Relaxed structures: ScPdNi4

In ScPdNi4, a fraction x of the Ni atoms was replaced by Cu. Every composition used one cell of 6 atoms with 4 of these sites, and the atoms and the lattice relaxed.

ScPdNi4 (F-43m), relaxed in AM05 (VASP):
{"group": "F-43m", "cell": {"a": 6.672}, "sites": [["Ni", "16e", 0.1246, 0.1246, 0.3754], ["Pd", "4d", 0.25, 0.25, 0.75], ["Sc", "4a", 0, 0, 0]]}

ScPdNi4 (F-43m), relaxed in SCAN+rVV10 (VASP):
{"group": "F-43m", "cell": {"a": 6.67}, "sites": [["Ni", "16e", 0.1244, 0.1244, 0.6244], ["Pd", "4c", 0.25, 0.25, 0.25], ["Sc", "4a", 0, 0, 0]]}

ScPdNi4 (F-43m), relaxed in HSEsol (our DFT code):
{"group": "F-43m", "cell": {"a": 6.644}, "sites": [["Ni", "16e", 0.1243, 0.1243, 0.6243], ["Pd", "4c", 0.25, 0.25, 0.25], ["Sc", "4a", 0, 0, 0]]}

ScPdCuNi3 (R3m), relaxed in HSE06 (our DFT code):
{"group": "R3m", "cell": {"a": 4.772, "c": 11.784}, "sites": [["Cu", "3a", 0, 0, 0.6239], ["Ni", "9b", 0.0004, 0.5002, 0.1249], ["Pd", "3a", 0, 0, 0.2496], ["Sc", "3a", 0, 0, 0.0019]]}

ScPdCu2Ni2 (Imm2), relaxed in AM05 (VASP):
{"group": "Imm2", "cell": {"a": 4.761, "b": 4.777, "c": 6.742}, "sites": [["Cu", "4c", 0.2488, 0, 0.376], ["Ni", "4d", 0, 0.2501, 0.6257], ["Pd", "2b", 0, 0.5, 0.2501], ["Sc", "2a", 0, 0, 0.9965]]}

ScPdCu2Ni2 (Imm2), relaxed in SCAN+rVV10 (VASP):
{"group": "Imm2", "cell": {"a": 4.754, "b": 4.766, "c": 6.731}, "sites": [["Cu", "4c", 0.2487, 0, 0.3761], ["Ni", "4d", 0, 0.25, 0.6255], ["Pd", "2b", 0, 0.5, 0.2497], ["Sc", "2a", 0, 0, 0.997]]}

ScPdCu2Ni2 (Imm2), relaxed in r2SCAN+rVV10 (our DFT code):
{"group": "Imm2", "cell": {"a": 4.767, "b": 4.781, "c": 6.75}, "sites": [["Cu", "4c", 0.2487, 0, 0.376], ["Ni", "4d", 0, 0.2502, 0.6258], ["Pd", "2b", 0, 0.5, 0.2499], ["Sc", "2a", 0, 0, 0.9965]]}

ScPdCu2Ni2 (Imm2), relaxed in HSE06 (our DFT code):
{"group": "Imm2", "cell": {"a": 4.799, "b": 4.849, "c": 6.797}, "sites": [["Cu", "4c", 0.2485, 0, 0.3765], ["Ni", "4d", 0, 0.2509, 0.6266], ["Pd", "2b", 0, 0.5, 0.2497], ["Sc", "2a", 0, 0, 0.9942]]}

ScPdCu2Ni2 (Imm2), relaxed in HSEsol (our DFT code):
{"group": "Imm2", "cell": {"a": 4.743, "b": 4.791, "c": 6.719}, "sites": [["Cu", "4c", 0.2485, 0, 0.3764], ["Ni", "4d", 0, 0.2507, 0.6264], ["Pd", "2b", 0, 0.5, 0.2499], ["Sc", "2a", 0, 0, 0.9945]]}

ScPdCu3Ni (R3m), relaxed in HSE06 (our DFT code):
{"group": "R3m", "cell": {"a": 4.836, "c": 11.99}, "sites": [["Cu", "9b", 0.1674, 0.3348, 0.2076], ["Ni", "3a", 0, 0, 0.3737], ["Pd", "3a", 0, 0, 0.7509], ["Sc", "3a", 0, 0, 0.0027]]}

ScPdCu4 (F-43m), relaxed in AM05 (VASP):
{"group": "F-43m", "cell": {"a": 6.82}, "sites": [["Cu", "16e", 0.1246, 0.1246, 0.3754], ["Pd", "4d", 0.25, 0.25, 0.75], ["Sc", "4a", 0, 0, 0]]}

ScPdCu4 (F-43m), relaxed in SCAN+rVV10 (VASP):
{"group": "F-43m", "cell": {"a": 6.801}, "sites": [["Cu", "16e", 0.1245, 0.1245, 0.3755], ["Pd", "4d", 0.25, 0.25, 0.75], ["Sc", "4a", 0, 0, 0]]}

ScPdCu4 (F-43m), relaxed in r2SCAN+rVV10 (our DFT code):
{"group": "F-43m", "cell": {"a": 6.825}, "sites": [["Cu", "16e", 0.1245, 0.1245, 0.6245], ["Pd", "4c", 0.25, 0.25, 0.25], ["Sc", "4a", 0, 0, 0]]}

ScPdCu4 (F-43m), relaxed in HSE06 (our DFT code):
{"group": "F-43m", "cell": {"a": 6.921}, "sites": [["Cu", "16e", 0.1245, 0.1245, 0.3755], ["Pd", "4d", 0.25, 0.25, 0.75], ["Sc", "4a", 0, 0, 0]]}

ScPdCu4 (F-43m), relaxed in HSEsol (our DFT code):
{"group": "F-43m", "cell": {"a": 6.834}, "sites": [["Cu", "16e", 0.1245, 0.1245, 0.3755], ["Pd", "4d", 0.25, 0.25, 0.75], ["Sc", "4a", 0, 0, 0]]}
